Computed properties of BeZn2S3 (Imm2)

This crystal was built from HgZn2S3 (Imm2; itself made from ZnS by substitution) by replacing Hg by Be.

Structure relaxed by PBEsol in the program Quantum ESPRESSO. Also run on that structure: the hybrid HSE06 (VASP). Relaxed separately: the machine-learned potential PET-MAD-S 1.6.

Computing times, on virtual CPUs of a shared Intel Xeon server
Method | k-points | One run
PBEsol (Quantum ESPRESSO) | 6×6×6 | 3.2 min on 1 CPU
r2SCAN (VASP) | 6×6×6 | not given
HSE06 (VASP) | 4×4×4 | not given
M06-2X (VASP) | 4×4×4 | not given
PET-MAD-S 1.6 | n/a | under 1 s on 1 CPU
One run is the wall time to compute the 6-atom cell from scratch, at fixed geometry with those k-points, plus any analysis of its bands, orbitals and charges, which differs between methods.

The formation energy's elemental references include the S8 molecule.

The crystal is orthorhombic (Imm2). Its primitive cell in extended XYZ format, in Å:
6
Lattice="-3.6509 0 0 0 0 -5.2033 1.8255 -5.4815 -2.6016" pbc="T T T"
S -1.825 0 -4.075
S 0 -1.714 -1.205
S -1.825 -3.768 -3.807
Zn -1.825 -1.789 -2.607
Zn 0 -3.693 -5.208
Be 0 0 -0.008

Be has 4 S at 2.09 to 2.15 Å; Zn has 4 S at 2.30 to 2.31 Å.

At 0 K, PBEsol finds no imaginary vibration at the zone centre.

Property | Method and value
Band gap (eV) | PBEsol gives 2.88, HSE06 gives 4.10
Formation energy (eV/atom) | PBEsol gives −0.906, PET-MAD-S 1.6 gives −1.096
Volume per atom (Å³) | PBEsol gives 17.36, PET-MAD-S 1.6 gives 17.73
Bulk modulus (GPa) | PBEsol gives 85, PET-MAD-S 1.6 gives 81
Harmonic-mean electron mass (m_e) | PBEsol gives 0.226
Harmonic-mean hole mass (m_e) | PBEsol gives 0.45

In PBEsol the gap is direct; the valence edge is mainly S p; the conduction edge is mainly Zn s and S s. M06-2X typically makes a semiconductor's gap 2.3 eV too wide. The hybrid M06-2X in the program VASP disagrees on the band gap, giving 6.41 eV.